Relaxed structures: CoSi2

In CoSi2, one Co atom in 8 was replaced by Ga, As or Ir. All runs used one cell of 24 atoms, in which the atoms and the lattice relaxed.

Ga substituting for Co in CoSi2 (Fm-3m), 1 in 8, relaxed in r2SCAN:
{"group": "Fm-3m", "cell": {"a": 10.744}, "sites": [["Co", "4b", 0, 0, 0.5], ["Co", "24d", 0, 0.25, 0.25], ["Ga", "4a", 0, 0, 0], ["Si", "32f", 0.1232, 0.1232, 0.3768], ["Si", "32f", 0.1339, 0.1339, 0.1339]]}

Ga substituting for Co in CoSi2 (Fm-3m), 1 in 8, relaxed in PBEsol:
{"group": "Fm-3m", "cell": {"a": 10.744}, "sites": [["Co", "4b", 0, 0, 0.5], ["Co", "24d", 0, 0.25, 0.25], ["Ga", "4a", 0, 0, 0], ["Si", "32f", 0.1231, 0.1231, 0.3769], ["Si", "32f", 0.1339, 0.1339, 0.1339]]}

Ga substituting for Co in CoSi2 (Fm-3m), 1 in 8, relaxed in r2SCAN+rVV10:
{"group": "Fm-3m", "cell": {"a": 10.726}, "sites": [["Co", "4b", 0, 0, 0.5], ["Co", "24d", 0, 0.25, 0.25], ["Ga", "4a", 0, 0, 0], ["Si", "32f", 0.1232, 0.1232, 0.3768], ["Si", "32f", 0.1338, 0.1338, 0.1338]]}

Ga substituting for Co in CoSi2 (Fm-3m), 1 in 8, relaxed in HSE06:
{"group": "Fm-3m", "cell": {"a": 10.713}, "sites": [["Co", "4b", 0, 0, 0.5], ["Co", "24d", 0, 0.25, 0.25], ["Ga", "4a", 0, 0, 0], ["Si", "32f", 0.123, 0.123, 0.377], ["Si", "32f", 0.1342, 0.1342, 0.1342]]}

As substituting for Co in CoSi2 (Fm-3m), 1 in 8, relaxed in r2SCAN:
{"group": "Fm-3m", "cell": {"a": 10.777}, "sites": [["As", "4a", 0, 0, 0], ["Co", "4b", 0, 0, 0.5], ["Co", "24d", 0, 0.25, 0.25], ["Si", "32f", 0.1222, 0.1222, 0.3778], ["Si", "32f", 0.1368, 0.1368, 0.1368]]}

As substituting for Co in CoSi2 (Fm-3m), 1 in 8, relaxed in PBEsol:
{"group": "Fm-3m", "cell": {"a": 10.78}, "sites": [["As", "4a", 0, 0, 0], ["Co", "4b", 0, 0, 0.5], ["Co", "24d", 0, 0.25, 0.25], ["Si", "32f", 0.1223, 0.1223, 0.3777], ["Si", "32f", 0.1366, 0.1366, 0.1366]]}

As substituting for Co in CoSi2 (Fm-3m), 1 in 8, relaxed in r2SCAN+rVV10:
{"group": "Fm-3m", "cell": {"a": 10.76}, "sites": [["As", "4a", 0, 0, 0], ["Co", "4b", 0, 0, 0.5], ["Co", "24d", 0, 0.25, 0.25], ["Si", "32f", 0.1222, 0.1222, 0.3778], ["Si", "32f", 0.1368, 0.1368, 0.1368]]}

As substituting for Co in CoSi2 (Fm-3m), 1 in 8, relaxed in HSE06:
{"group": "Fm-3m", "cell": {"a": 10.739}, "sites": [["As", "4a", 0, 0, 0], ["Co", "4b", 0, 0, 0.5], ["Co", "24d", 0, 0.25, 0.25], ["Si", "32f", 0.1221, 0.1221, 0.3779], ["Si", "32f", 0.1369, 0.1369, 0.1369]]}

Ir substituting for Co in CoSi2 (Fm-3m), 1 in 8, relaxed in r2SCAN:
{"group": "Fm-3m", "cell": {"a": 10.722}, "sites": [["Co", "4b", 0, 0, 0.5], ["Co", "24d", 0, 0.25, 0.25], ["Ir", "4a", 0, 0, 0], ["Si", "32f", 0.1244, 0.1244, 0.3756], ["Si", "32f", 0.1308, 0.1308, 0.1308]]}

Ir substituting for Co in CoSi2 (Fm-3m), 1 in 8, relaxed in PBEsol:
{"group": "Fm-3m", "cell": {"a": 10.716}, "sites": [["Co", "4b", 0, 0, 0.5], ["Co", "24d", 0, 0.25, 0.25], ["Ir", "4a", 0, 0, 0], ["Si", "32f", 0.1243, 0.1243, 0.3757], ["Si", "32f", 0.1307, 0.1307, 0.1307]]}

Ir substituting for Co in CoSi2 (Fm-3m), 1 in 8, relaxed in r2SCAN+rVV10:
{"group": "Fm-3m", "cell": {"a": 10.705}, "sites": [["Co", "4b", 0, 0, 0.5], ["Co", "24d", 0, 0.25, 0.25], ["Ir", "4a", 0, 0, 0], ["Si", "32f", 0.1243, 0.1243, 0.3757], ["Si", "32f", 0.1308, 0.1308, 0.1308]]}

Ir substituting for Co in CoSi2 (Fm-3m), 1 in 8, relaxed in HSE06:
{"group": "Fm-3m", "cell": {"a": 10.687}, "sites": [["Co", "4b", 0, 0, 0.5], ["Co", "24d", 0, 0.25, 0.25], ["Ir", "4a", 0, 0, 0], ["Si", "32f", 0.1244, 0.1244, 0.3756], ["Si", "32f", 0.131, 0.131, 0.131]]}
